Relaxed structures: Ga4Al3P3As4

The amount of Ge in Ga4Al3P3As4 was varied, by putting it in place of one Ga atom (site 1 of 4) in cells of 42 and 14 atoms. In each cell the atoms and the lattice relaxed.

Ga4Al3P3As4 (R3m), relaxed in PBEsol:
{"group": "R3m", "cell": {"a": 3.942, "c": 67.565}, "sites": [["Al", "3a", 0, 0, 0.2845], ["Al", "3a", 0, 0, 0.4283], ["Al", "3a", 0, 0, 0.7154], ["As", "3a", 0, 0, 0.1075], ["As", "3a", 0, 0, 0.5355], ["As", "3a", 0, 0, 0.6791], ["As", "3a", 0, 0, 0.9637], ["Ga", "3a", 0, 0, 0.1438], ["Ga", "3a", 0, 0, 0.5717], ["Ga", "3a", 0, 0, 0.8564], ["Ga", "3a", 0, 0, 0.9999], ["P", "3a", 0, 0, 0.2495], ["P", "3a", 0, 0, 0.3932], ["P", "3a", 0, 0, 0.8215]]}

Ga4Al3P3As4 (R3m), relaxed in HSE06:
{"group": "R3m", "cell": {"a": 3.955, "c": 67.754}, "sites": [["Al", "3a", 0, 0, 0.2846], ["Al", "3a", 0, 0, 0.4282], ["Al", "3a", 0, 0, 0.7154], ["As", "3a", 0, 0, 0.1074], ["As", "3a", 0, 0, 0.5355], ["As", "3a", 0, 0, 0.6792], ["As", "3a", 0, 0, 0.9637], ["Ga", "3a", 0, 0, 0.1437], ["Ga", "3a", 0, 0, 0.5718], ["Ga", "3a", 0, 0, 0.8564], ["Ga", "3a", 0, 0, 0.9999], ["P", "3a", 0, 0, 0.2496], ["P", "3a", 0, 0, 0.3931], ["P", "3a", 0, 0, 0.8214]]}

Ge substituting for Ga (site 1 of 4) in Ga4Al3P3As4 (R3m), 8.33% Ge, relaxed in r2SCAN:
42
Lattice="-5.9251 -3.4202 0.0112 -5.9257 3.4212 0.0224 2.0388 -1.1771 -22.6386" pbc="T T T"
As 0.061 -0.067 -21.772
As -3.861 -0.019 -21.76
As -7.883 -0.009 -21.714
Al -5.892 -3.435 -19.289
Al -7.876 -0.013 -19.256
Al -3.921 -0.02 -19.289
P -3.926 -2.294 -18.535
P -5.894 1.123 -18.536
P -1.944 1.122 -18.548
Al -3.926 -2.294 -16.154
Al -7.869 -2.297 -16.15
Al -5.896 1.122 -16.15
As -5.896 -1.157 -15.305
As -1.943 -1.158 -15.323
As -3.919 2.262 -15.312
Ga -1.95 -1.154 -12.863
Ga -3.926 2.266 -12.852
Ga -5.901 -1.154 -12.848
P -7.875 -0.014 -12.097
P -3.922 -0.015 -12.104
P 0.027 -0.016 -12.115
Ga 0.035 -0.021 -9.753
Ga -7.865 -0.02 -9.737
Ga -3.915 -0.019 -9.742
As -7.863 -2.3 -8.891
As -3.91 -2.303 -8.905
As -5.89 1.118 -8.891
Ga -3.919 -2.298 -6.456
Ga -7.873 -2.294 -6.439
Ga -5.899 1.124 -6.439
P -5.891 -1.159 -5.691
P -1.947 -1.157 -5.695
P -3.922 2.265 -5.684
Al -5.875 -1.169 -3.33
Al -1.935 -1.15 -3.333
Al -3.921 2.251 -3.322
As -5.884 -3.441 -2.463
As -7.854 -0.026 -2.51
As -3.911 -0.025 -2.463
Ga -5.926 -3.412 -0.02
Ge -7.919 0.012 0.009
Ga -3.957 -0.003 -0.02

Ge substituting for Ga (site 1 of 4) in Ga4Al3P3As4 (R3m), 8.33% Ge, relaxed in PBEsol:
42
Lattice="-5.9291 -3.4237 0.0046 -5.9287 3.4229 0.0092 2.0025 -1.1561 -22.5262" pbc="T T T"
As 0.026 -0.052 -21.671
As -3.895 0.004 -21.667
As -7.914 0.005 -21.65
Al -5.914 -3.43 -19.194
Al -7.892 -0.008 -19.181
Al -3.94 -0.01 -19.194
P -3.941 -2.289 -18.463
P -5.914 1.132 -18.463
P -1.961 1.133 -18.467
Al -7.89 -2.29 -16.076
Al -3.942 -2.289 -16.078
Al -5.915 1.131 -16.076
As -5.915 -1.15 -15.234
As -1.962 -1.149 -15.246
As -3.938 2.273 -15.242
Ga -5.92 -1.147 -12.774
Ga -1.967 -1.146 -12.784
Ga -3.943 2.276 -12.779
P -7.896 -0.006 -12.055
P -3.942 -0.006 -12.057
P 0.01 -0.007 -12.062
Ga -7.891 -0.009 -9.701
Ga -3.938 -0.008 -9.702
Ga 0.014 -0.009 -9.707
As -7.89 -2.291 -8.862
As -3.937 -2.292 -8.867
As -5.914 1.131 -8.862
Ga -3.943 -2.288 -6.423
Ga -5.92 1.135 -6.417
Ga -1.967 1.136 -6.422
P -9.87 -1.145 -5.674
P -5.92 -1.147 -5.68
P -1.967 -1.15 -5.683
Al -5.905 -1.155 -3.325
Al -1.961 -1.139 -3.328
Al -3.947 2.268 -3.323
As -5.913 -3.432 -2.468
As -7.889 -0.01 -2.484
As -3.937 -0.01 -2.468
Ga -5.928 -3.421 -0.035
Ge -7.91 0.002 0.009
Ga -3.954 -0.002 -0.035

Ge substituting for Ga (site 1 of 4) in Ga4Al3P3As4 (R3m), 8.33% Ge, relaxed in r2SCAN+rVV10:
42
Lattice="-5.9077 -3.4099 0.0125 -5.9085 3.4113 0.0251 2.0409 -1.1783 -22.5734" pbc="T T T"
As 0.069 -0.07 -21.711
As -7.853 -0.013 -21.651
As -3.844 -0.024 -21.699
Al -5.871 -3.426 -19.232
Al -7.849 -0.016 -19.198
Al -3.906 -0.023 -19.232
P -3.91 -2.29 -18.48
P -5.873 1.118 -18.481
P -1.935 1.116 -18.494
Al -7.843 -2.292 -16.099
Al -3.91 -2.29 -16.104
Al -5.874 1.117 -16.099
As -5.874 -1.156 -15.255
As -1.933 -1.157 -15.274
As -3.903 2.253 -15.262
Ga -5.881 -1.152 -12.806
Ga -1.94 -1.152 -12.822
Ga -3.911 2.257 -12.81
P -7.848 -0.016 -12.057
P -3.907 -0.017 -12.066
P 0.031 -0.019 -12.078
Ga -7.838 -0.022 -9.705
Ga -3.899 -0.022 -9.711
Ga 0.039 -0.023 -9.724
As -7.835 -2.296 -8.862
As -3.894 -2.299 -8.878
As -5.867 1.113 -8.862
Ga -7.846 -2.289 -6.419
Ga -3.904 -2.293 -6.437
Ga -5.878 1.119 -6.419
P -9.814 -1.154 -5.655
P -5.871 -1.158 -5.675
P -1.937 -1.156 -5.68
Al -5.854 -1.167 -3.319
Al -1.925 -1.149 -3.323
Al -3.906 2.243 -3.311
As -5.863 -3.433 -2.455
As -7.827 -0.028 -2.494
As -3.896 -0.027 -2.455
Ga -5.91 -3.402 -0.021
Ge -7.898 0.013 0.011
Ga -3.947 -0.002 -0.021

Ge substituting for Ga (site 1 of 4) in Ga4Al3P3As4 (R3m), 8.33% Ge, relaxed in HSE06:
42
Lattice="-5.9276 -3.4275 0.0122 -5.9231 3.4197 0.0244 2.0436 -1.1798 -22.6929" pbc="T T T"
As 0.066 -0.055 -21.81
As -3.869 -0.032 -21.798
As -7.866 -0.025 -21.739
Al -5.898 -3.435 -19.321
Al -7.877 -0.018 -19.28
Al -3.929 -0.024 -19.321
P -3.932 -2.296 -18.573
P -5.9 1.125 -18.577
P -1.952 1.125 -18.589
Al -7.874 -2.303 -16.192
Al -3.929 -2.298 -16.195
Al -5.897 1.121 -16.192
As -1.946 -1.159 -15.363
As -3.92 2.262 -15.351
As -5.9 -1.16 -15.343
Ga -5.898 -1.161 -12.883
Ga -1.947 -1.158 -12.9
Ga -3.921 2.263 -12.888
P -7.872 -0.021 -12.13
P -3.921 -0.019 -12.136
P 0.029 -0.017 -12.148
Ga -7.86 -0.029 -9.765
Ga -3.91 -0.025 -9.769
Ga 0.039 -0.024 -9.781
As -7.86 -2.309 -8.912
As -3.907 -2.311 -8.929
As -5.885 1.112 -8.912
Ga -7.866 -2.306 -6.453
Ga -3.912 -2.308 -6.473
Ga -5.891 1.115 -6.453
P -5.882 -1.171 -5.704
P -1.941 -1.161 -5.708
P -3.915 2.259 -5.696
Al -5.865 -1.18 -3.343
Al -1.925 -1.157 -3.346
Al -3.911 2.244 -3.334
As -5.878 -3.453 -2.466
As -7.844 -0.038 -2.523
As -3.903 -0.033 -2.466
Ga -5.924 -3.418 -0.012
Ge -7.922 0.007 0.004
Ga -3.957 -0.01 -0.012

Ge substituting for Ga (site 1 of 4) in Ga4Al3P3As4 (R3m), 25% Ge, relaxed in r2SCAN:
14
Lattice="-3.9865 0 0 -1.9933 -3.4524 0 1.9934 1.1507 22.4066" pbc="T T T"
Ge 0 0 0.01
As -3.987 -2.302 0.811
Al -3.987 -2.302 3.307
P -1.993 -1.151 4
Al -1.993 -1.151 6.39
As 0 0 7.206
Ga 0 0 9.67
P -3.986 -2.302 10.398
Ga -3.986 -2.302 12.758
As -1.993 -1.151 13.586
Ga -1.993 -1.151 16.037
P 0 0 16.782
Al 0 0 19.135
As -3.986 -2.302 19.952

Ge substituting for Ga (site 1 of 4) in Ga4Al3P3As4 (R3m), 25% Ge, relaxed in PBEsol:
14
Lattice="-3.9808 0 0 -1.9904 -3.4474 0 1.9905 1.1491 22.3651" pbc="T T T"
Ge 0 0 0.005
As -3.981 -2.298 0.815
Al -3.981 -2.298 3.309
P -1.99 -1.149 3.993
Al -1.99 -1.149 6.379
As 0 0 7.198
Ga 0 0 9.658
P -3.981 -2.298 10.379
Ga -3.981 -2.298 12.733
As -1.99 -1.149 13.56
Ga -1.99 -1.149 16.008
P 0 0 16.741
Al 0 0 19.092
As -3.981 -2.298 19.911

Ge substituting for Ga (site 1 of 4) in Ga4Al3P3As4 (R3m), 25% Ge, relaxed in r2SCAN+rVV10:
14
Lattice="-3.974 0 0 -1.987 -3.4416 0 1.9871 1.1471 22.3409" pbc="T T T"
Ge 0 0 0.01
As -3.974 -2.294 0.808
Al -3.974 -2.294 3.296
P -1.987 -1.147 3.986
Al -1.987 -1.147 6.37
As 0 0 7.186
Ga 0 0 9.64
P -3.974 -2.294 10.368
Ga -3.974 -2.294 12.72
As -1.987 -1.147 13.546
Ga -1.987 -1.147 15.989
P 0 0 16.733
Al 0 0 19.082
As -3.974 -2.294 19.896

Ge substituting for Ga (site 1 of 4) in Ga4Al3P3As4 (R3m), 25% Ge, relaxed in HSE06:
14
Lattice="-4.0048 0 0 -2.0024 -3.4683 0 2.0025 1.156 22.308" pbc="T T T"
Ge 0 0 0.029
As -4.005 -2.312 0.76
Al -4.005 -2.312 3.25
P -2.002 -1.156 3.954
Al -2.002 -1.156 6.341
As 0 0 7.156
Ga 0 0 9.627
P -4.005 -2.312 10.349
Ga -4.005 -2.312 12.717
As -2.002 -1.156 13.54
Ga -2.002 -1.156 15.997
P 0 0 16.731
Al 0 0 19.09
As -4.005 -2.312 19.885
